Computed properties of YMn2Cu (R3m)

This crystal was derived from YCo2Zn (R3m) by replacing Co by Mn, then replacing Zn by Cu.

How was it computed?
Our DFT code relaxed the cell in PBEsol, with our DFT code's soft PAW datasets, plane waves to 420 eV, Gaussian smearing of 0.1 eV. A copy was also relaxed with the machine-learned potential MACE-MPA-0 and r2SCAN (our DFT code).

Computing times, on virtual CPUs of a shared AMD EPYC server
Method | k-points | One run
PBEsol (our DFT code) | 12×12×12 | 43 s on 1 CPU
r2SCAN (our DFT code) | 12×12×12 | 43 s on 1 CPU
RPA@PBEsol (VASP) | n/a | not given
MACE-MPA-0 | n/a | under 1 s on 1 CPU
PBEsol+DMFT (w2dynamics) | 12×12×12 | not given
One run is the wall time to compute the 4-atom cell from scratch, at fixed geometry with those k-points, plus any analysis of its bands, orbitals and charges, which differs between methods. The RPA's time for a cell covers about twenty starts of its program, on the primitive cell and several k-meshes, which count as one run. DMFT's k-points and times are for primitive cells, which can have fewer atoms, and one run covers its bands and all the iterations of its loop.

A machine-learned potential finds that this structure, once disturbed, distorts and gains at least 18 meV per atom. The properties listed below are for a state with no moment on Mn. The formation energy's elemental references include antiferromagnetic fcc Mn. The density of states is a broadened average over interpolated bands, and can be 20% or more from the value at the Fermi level itself. A review of the runs doubts the volume per atom and density of states from PBEsol (our DFT code), as the run may have ended in a false, metastable or unconverged electronic or spin state.

Where are the atoms?
The crystal is trigonal (R3m). Its primitive cell in extended XYZ format, in Å:
4
Lattice="3.8362 0 0 -1.9181 -3.3222 0 0 2.2148 -5.0337" pbc="T T T"
Mn 0 0 -3.064
Mn 1.918 1.107 -2.944
Cu 1.918 -1.107 -1.985
Y 0 0 -0.072

What does the calculation predict?
Property | PBEsol | MACE-MPA-0 | r2SCAN
Formation energy (eV/atom) | 0.066 | −0.021 | 0.286
Volume per atom (Å³) | 16.04 | 17.70 | 16.43
Bulk modulus (GPa) | 124 | 83 | n/a
Density of states at E_F (states/eV per atom) | 0.50 | n/a | 0.42
Shear modulus (GPa) | 52 | 40 | n/a
Debye temperature from elasticity (K) | 365 | 327 | n/a

It has no band gap in PBEsol, and the states at the Fermi level are mainly Mn d. The hybrid HSE06 in our DFT code has no result, as its electronic state failed the program's own checks. Dynamical mean-field theory (PBEsol+DMFT in w2dynamics; U = 6 eV and J = 0.76 eV on Mn d) describes the paramagnet at 600 K. Such results depend on U and J. The paramagnet is a Fermi liquid. It has a mass enhancement of 1.4 and no large unscreened d moment.

What is known of its stability?
At 0 K, PBEsol finds no imaginary vibration at the zone centre. In PBEsol it is unstable against its elements. The RPA's numerical error is about 5 meV per atom in a crystal with a clear gap and 15 in one without (40 in a magnetic metal), or at times three times that, so it doesn't resolve smaller differences. Its formation energies count from magnetic elements whose own energies can be 0.1 to 0.2 eV per atom off. In RPA@PBEsol (VASP), at the PBEsol geometry and so with some strain energy, this crystal's formation energy from the elements is 0.073 eV/atom.